Relaxed structures: Ta

The outermost plane of Ta on both faces of a (001) film of Ta was replaced by Fe, Ag or In. The film has 8 atoms in its cell. They relaxed, at the in-plane lattice that an earlier step gave it.

A (001) film of Ta, about 13 Å thick, relaxed in PBEsol (VASP):
8
Lattice="3.2821 0 0 0 3.2821 0 0 0 24.4832" pbc="T T F"
Ta 1.641 1.641 6.666
Ta 0 0 8.105
Ta 1.641 1.641 9.752
Ta 0 0 11.442
Ta 1.641 1.641 13.041
Ta 0 0 14.732
Ta 1.641 1.641 16.378
Ta 0 0 17.817

A (001) film of Ta, about 13 Å thick, with Fe for the outermost Ta, spin-polarized, relaxed in PBEsol (VASP):
8
Lattice="3.2821 0 0 0 3.2821 0 0 0 24.1696" pbc="T T F"
Fe 1.641 1.641 6.862
Ta 0 0 7.956
Ta 1.641 1.641 9.66
Ta 0 0 11.276
Ta 1.641 1.641 12.894
Ta 0 0 14.509
Ta 1.641 1.641 16.214
Fe 0 0 17.307

A (001) film of Ta, about 13 Å thick, with Ag for the outermost Ta, relaxed in PBEsol (VASP):
8
Lattice="3.2821 0 0 0 3.2821 0 0 0 24.1696" pbc="T T F"
Ag 1.641 1.641 6.386
Ta 0 0 8.09
Ta 1.641 1.641 9.614
Ta 0 0 11.22
Ta 1.641 1.641 12.95
Ta 0 0 14.556
Ta 1.641 1.641 16.08
Ag 0 0 17.783

A (001) film of Ta, about 13 Å thick, with In for the outermost Ta, relaxed in PBEsol (VASP):
8
Lattice="3.2821 0 0 0 3.2821 0 0 0 24.1696" pbc="T T F"
In 1.641 1.641 6.297
Ta 0 0 8.084
Ta 1.641 1.641 9.62
Ta 0 0 11.227
Ta 1.641 1.641 12.943
Ta 0 0 14.55
Ta 1.641 1.641 16.086
In 0 0 17.872
